Relaxed structures: ZrTiBr2

A second layer was laid on a sheet of ZrTiBr2, in different stackings. The atoms and the in-plane lattice relaxed, and the threefold axis kept the layers from sliding.

A sheet of ZrTiBr2, relaxed in PBE+D3(BJ) (VASP):
4
Lattice="3.3409 0 0 -1.6704 2.8933 0 0 0 19.0526" pbc="T T F"
Br 0 0 6.493
Zr 0 1.929 8.457
Ti 0 0 10.78
Br 0 1.929 12.559

A sheet of ZrTiBr2, two layers, parallel, Br over Br, relaxed in PBE+D3(BJ) (VASP):
8
Lattice="3.3383 0 0 -1.6691 2.891 0 0 0 28.8325" pbc="T T F"
Br 0 0 6.529
Zr 0 1.927 8.493
Ti 0 0 10.815
Br 0 1.927 12.591
Br 0 1.927 16.241
Zr 1.669 0.964 18.201
Ti 0 1.927 20.524
Br 1.669 0.964 22.304

A sheet of ZrTiBr2, two layers, parallel, Br over Ti, relaxed in PBE+D3(BJ) (VASP):
8
Lattice="3.3386 0 0 -1.6693 2.8913 0 0 0 28.1325" pbc="T T F"
Br 0 0 6.372
Zr 0 1.928 8.336
Ti 0 0 10.658
Br 0 1.928 12.433
Br 0 0 15.7
Zr 0 1.928 17.658
Ti 0 0 19.981
Br 0 1.928 21.761

A sheet of ZrTiBr2, two layers, parallel, Br over a hollow, relaxed in PBE+D3(BJ) (VASP):
8
Lattice="3.3392 0 0 -1.6696 2.8919 0 0 0 28.1325" pbc="T T F"
Br 0 0 6.361
Zr 0 1.928 8.325
Ti 0 0 10.647
Br 0 1.928 12.421
Br 1.67 0.964 15.712
Zr 0 0 17.67
Ti 1.67 0.964 19.992
Br 0 0 21.772

A sheet of ZrTiBr2, two layers, turned 180°, Br over Ti, relaxed in PBE+D3(BJ) (VASP):
8
Lattice="3.3389 0 0 -1.6694 2.8916 0 0 0 28.1325" pbc="T T F"
Br 0 0 6.376
Zr 0 1.928 8.34
Ti 0 0 10.662
Br 0 1.928 12.435
Br 0 0 15.697
Zr 1.669 0.964 17.655
Ti 0 0 19.977
Br 1.669 0.964 21.757
